Relaxed structures: Hf2S3Te

Sheets with different numbers of (100) layers were taken from layered Hf2S3Te, stacked as in the bulk. Indices refer to the conventional cell of the ordered crystal (C2/m). Each sheet stands free in vacuum, and its atoms and in-plane lattice relaxed.

Hf2S3Te (C2/m), relaxed in rVV10 (our DFT code):
{"group": "C2/m", "cell": {"a": 25.238, "b": 3.75, "c": 6.471, "beta": 101.75}, "sites": [["Hf", "4i", 0.1343, 0.5, 0.651], ["Hf", "4i", 0.1345, 0, 0.1626], ["S", "4i", 0.0767, 0.5, 0.2759], ["S", "4i", 0.1898, 0.5, 0.0308], ["S", "4i", 0.191, 0, 0.5403], ["Te", "4i", 0.0555, 0, 0.7636]]}

Hf2S3Te (C2/m), relaxed in r2SCAN+D3(BJ) (our DFT code):
{"group": "C2/m", "cell": {"a": 25.29, "b": 3.716, "c": 6.406, "beta": 101.51}, "sites": [["Hf", "4i", 0.1339, 0.5, 0.6517], ["Hf", "4i", 0.1343, 0, 0.1631], ["S", "4i", 0.0775, 0.5, 0.2774], ["S", "4i", 0.1887, 0.5, 0.0304], ["S", "4i", 0.1898, 0, 0.5395], ["Te", "4i", 0.0571, 0, 0.7657]]}

A sheet of Hf2S3Te (C2/m), 1 layer, relaxed in HSE06+D3 (VASP):
6
Lattice="6.3875 0 0 0 3.7083 0 0 0 16.3509" pbc="T T F"
Te 1.802 0 6.543
S 5.013 1.854 7.044
Hf 6.032 0 8.439
Hf 2.908 1.854 8.45
S 3.91 0 9.826
S 0.762 1.854 9.797

A sheet of Hf2S3Te (C2/m), 1 layer, relaxed in rVV10 (our DFT code):
6
Lattice="6.4809 0 0 0 3.7484 0 0 0 16.3509" pbc="T T F"
Te 1.826 0 6.506
S 5.082 1.874 7.023
Hf 6.12 0 8.44
Hf 2.953 1.874 8.463
S 0.776 1.874 9.816
S 3.969 0 9.852

A sheet of Hf2S3Te (C2/m), 1 layer, relaxed in r2SCAN+D3(BJ) (our DFT code):
6
Lattice="6.4237 0 0 0 3.7192 0 0 0 16.3509" pbc="T T F"
Te 1.81 0 6.539
S 5.04 1.86 7.042
Hf 6.065 0 8.441
Hf 2.925 1.86 8.452
S 3.933 0 9.828
S 0.769 1.86 9.798

A sheet of Hf2S3Te (C2/m), 2 layers, relaxed in HSE06+D3 (VASP):
12
Lattice="6.3838 0 0 0 3.7067 0 0 0 22.6163" pbc="T T F"
Te 1.795 0 6.429
S 5.005 1.853 6.93
Hf 6.023 0 8.325
Hf 2.9 1.853 8.336
S 3.902 0 9.711
S 0.757 1.853 9.682
S 1.78 0 12.935
S 5.018 1.853 12.905
Hf 6.021 0 14.28
Hf 2.898 1.853 14.291
S 3.916 0 15.686
Te 0.741 1.853 16.188

A sheet of Hf2S3Te (C2/m), 2 layers, relaxed in rVV10 (our DFT code):
12
Lattice="6.4772 0 0 0 3.7455 0 0 0 22.6163" pbc="T T F"
Te 1.818 0 6.496
S 5.072 1.873 7.013
Hf 6.109 0 8.431
Hf 2.944 1.873 8.453
S 3.959 0 9.845
S 0.769 1.873 9.807
S 1.805 0 12.809
S 5.092 1.873 12.771
Hf 6.107 0 14.163
Hf 2.942 1.873 14.185
S 3.979 0 15.603
Te 0.756 1.873 16.12

A sheet of Hf2S3Te (C2/m), 2 layers, relaxed in r2SCAN+D3(BJ) (our DFT code):
12
Lattice="6.4174 0 0 0 3.7161 0 0 0 22.6163" pbc="T T F"
Te 1.802 0 6.52
S 5.028 1.858 7.022
Hf 6.053 0 8.422
Hf 2.916 1.858 8.432
S 3.922 0 9.809
S 0.762 1.858 9.778
S 1.788 0 12.839
S 5.045 1.858 12.807
Hf 6.052 0 14.184
Hf 2.914 1.858 14.195
S 3.94 0 15.594
Te 0.748 1.858 16.096

A sheet of Hf2S3Te (C2/m), 3 layers, relaxed in HSE06+D3 (VASP):
18
Lattice="6.3783 0 0 0 3.7041 0 0 0 28.7079" pbc="T T F"
Te 1.812 0 6.362
S 5.018 1.852 6.863
Hf 6.036 0 8.259
Hf 2.915 1.852 8.27
S 3.917 0 9.646
S 0.774 1.852 9.617
S 5.013 1.852 12.828
S 1.773 0 12.853
Hf 6.011 0 14.211
Hf 2.892 1.852 14.204
S 3.905 0 15.605
Te 0.741 1.852 16.11
Te 4.315 1.852 19.042
S 1.152 0 19.547
Hf 5.424 0 20.942
Hf 2.165 1.852 20.949
S 3.284 0 22.303
S 0.044 1.852 22.327

A sheet of Hf2S3Te (C2/m), 3 layers, relaxed in rVV10 (our DFT code):
18
Lattice="6.4749 0 0 0 3.7471 0 0 0 28.7079" pbc="T T F"
Te 1.801 0 6.493
S 5.054 1.874 7.01
Hf 6.091 0 8.428
Hf 2.927 1.874 8.45
S 3.941 0 9.841
S 0.752 1.874 9.804
S 1.792 0 12.796
S 5.085 1.874 12.766
Hf 6.094 0 14.169
Hf 2.931 1.874 14.161
S 3.962 0 15.591
Te 0.755 1.874 16.115
Te 4.414 1.874 18.87
S 1.207 0 19.394
Hf 5.55 0 20.817
Hf 2.238 1.874 20.826
S 3.377 0 22.191
S 0.084 1.874 22.219

A sheet of Hf2S3Te (C2/m), 3 layers, relaxed in r2SCAN+D3(BJ) (our DFT code):
18
Lattice="6.4134 0 0 0 3.7161 0 0 0 28.7079" pbc="T T F"
Te 1.801 0 6.51
S 5.025 1.858 7.013
Hf 6.049 0 8.413
Hf 2.914 1.858 8.423
S 3.92 0 9.801
S 0.761 1.858 9.769
S 1.79 0 12.819
S 5.049 1.858 12.792
Hf 6.052 0 14.177
Hf 2.917 1.858 14.167
S 3.937 0 15.574
Te 0.758 1.858 16.08
Te 4.346 1.858 18.92
S 1.167 0 19.427
Hf 5.465 0 20.825
Hf 2.187 1.858 20.834
S 3.313 0 22.186
S 0.055 1.858 22.21

A sheet of Hf2S3Te (C2/m), 4 layers, relaxed in HSE06+D3 (VASP):
24
Lattice="6.379 0 0 0 3.7046 0 0 0 34.9733" pbc="T T F"
Te 1.792 0 6.28
S 4.999 1.852 6.782
Hf 6.016 0 8.178
Hf 2.896 1.852 8.189
S 0.754 1.852 9.535
S 3.897 0 9.565
S 4.998 1.852 12.749
S 1.757 0 12.774
Hf 5.996 0 14.132
Hf 2.876 1.852 14.124
S 3.889 0 15.526
Te 0.726 1.852 16.03
Te 4.344 1.852 18.943
S 1.18 0 19.448
Hf 5.453 0 20.842
Hf 2.194 1.852 20.849
S 3.312 0 22.2
S 0.072 1.852 22.224
S 1.172 0 25.409
S 4.316 1.852 25.438
Hf 5.432 0 26.795
Hf 2.174 1.852 26.785
S 0.071 1.852 28.192
Te 3.278 0 28.693

A sheet of Hf2S3Te (C2/m), 4 layers, relaxed in rVV10 (our DFT code):
24
Lattice="6.4746 0 0 0 3.7462 0 0 0 34.9733" pbc="T T F"
Te 1.801 0 6.493
S 5.055 1.873 7.01
Hf 6.091 0 8.429
Hf 2.927 1.873 8.451
S 3.942 0 9.842
S 0.753 1.873 9.805
S 1.784 0 12.794
S 5.077 1.873 12.764
Hf 6.086 0 14.168
Hf 2.923 1.873 14.16
S 3.954 0 15.59
Te 0.747 1.873 16.115
Te 4.398 1.873 18.859
S 1.191 0 19.383
Hf 5.534 0 20.806
Hf 2.222 1.873 20.814
S 3.361 0 22.179
S 0.069 1.873 22.209
S 1.204 0 25.131
S 4.393 1.873 25.168
Hf 5.529 0 26.544
Hf 2.218 1.873 26.523
S 0.091 1.873 27.963
Te 3.344 0 28.48

A sheet of Hf2S3Te (C2/m), 4 layers, relaxed in r2SCAN+D3(BJ) (our DFT code):
24
Lattice="6.413 0 0 0 3.7152 0 0 0 34.9733" pbc="T T F"
Te 1.789 0 6.509
S 5.013 1.858 7.011
Hf 6.038 0 8.411
Hf 2.902 1.858 8.422
S 3.908 0 9.799
S 0.749 1.858 9.767
S 1.777 0 12.813
S 5.037 1.858 12.787
Hf 6.039 0 14.172
Hf 2.904 1.858 14.162
S 3.924 0 15.568
Te 0.746 1.858 16.075
Te 4.351 1.858 18.899
S 1.173 0 19.405
Hf 5.471 0 20.801
Hf 2.192 1.858 20.812
S 3.32 0 22.16
S 0.06 1.858 22.187
S 1.189 0 25.174
S 4.347 1.858 25.206
Hf 5.472 0 26.563
Hf 2.194 1.858 26.552
S 0.084 1.858 27.963
Te 3.308 0 28.465
